Relaxed structures: LiZrRuSb

In LiZrRuSb, every Sb atom was replaced by P, As or Bi. Each began in the structure of LiZrRuSb, and the atoms and the lattice relaxed within its symmetry.

LiZrRuSb (F-43m), relaxed in vdW-DF-cx (SIESTA):
{"group": "F-43m", "cell": {"a": 6.424}, "sites": [["Li", "4a", 0, 0, 0], ["Ru", "4b", 0, 0, 0.5], ["Sb", "4d", 0.25, 0.25, 0.75], ["Zr", "4c", 0.25, 0.25, 0.25]]}

LiZrRuP (F-43m), relaxed in vdW-DF-cx (SIESTA):
{"group": "F-43m", "cell": {"a": 6.093}, "sites": [["Li", "4a", 0, 0, 0], ["P", "4d", 0.25, 0.25, 0.75], ["Ru", "4b", 0, 0, 0.5], ["Zr", "4c", 0.25, 0.25, 0.25]]}

LiZrRuAs (F-43m), relaxed in vdW-DF-cx (SIESTA):
{"group": "F-43m", "cell": {"a": 6.215}, "sites": [["As", "4d", 0.25, 0.25, 0.75], ["Li", "4a", 0, 0, 0], ["Ru", "4b", 0, 0, 0.5], ["Zr", "4c", 0.25, 0.25, 0.25]]}

LiZrRuBi (F-43m), relaxed in vdW-DF-cx (SIESTA):
{"group": "F-43m", "cell": {"a": 6.539}, "sites": [["Bi", "4d", 0.25, 0.25, 0.75], ["Li", "4a", 0, 0, 0], ["Ru", "4b", 0, 0, 0.5], ["Zr", "4c", 0.25, 0.25, 0.25]]}

LiZrRuBi (F-43m), held on the lattice of LiZrRuSb, relaxed in r2SCAN (VASP):
{"group": "F-43m", "cell": {"a": 6.421}, "sites": [["Bi", "4d", 0.25, 0.25, 0.75], ["Li", "4a", 0, 0, 0], ["Ru", "4b", 0, 0, 0.5], ["Zr", "4c", 0.25, 0.25, 0.25]]}

LiZrRuBi (F-43m), held on the lattice of LiZrRuSb, relaxed in PBEsol (Quantum ESPRESSO):
{"group": "F-43m", "cell": {"a": 6.38}, "sites": [["Bi", "4d", 0.25, 0.25, 0.75], ["Li", "4a", 0, 0, 0], ["Ru", "4b", 0, 0, 0.5], ["Zr", "4c", 0.25, 0.25, 0.25]]}

LiZrRuBi (F-43m), held on the lattice of LiZrRuSb, relaxed in LDA (GPAW):
{"group": "F-43m", "cell": {"a": 6.322}, "sites": [["Bi", "4d", 0.25, 0.25, 0.75], ["Li", "4a", 0, 0, 0], ["Ru", "4b", 0, 0, 0.5], ["Zr", "4c", 0.25, 0.25, 0.25]]}

LiZrRuBi (F-43m), held on the lattice of LiZrRuSb, relaxed in vdW-DF-cx (SIESTA):
{"group": "F-43m", "cell": {"a": 6.424}, "sites": [["Bi", "4d", 0.25, 0.25, 0.75], ["Li", "4a", 0, 0, 0], ["Ru", "4b", 0, 0, 0.5], ["Zr", "4c", 0.25, 0.25, 0.25]]}
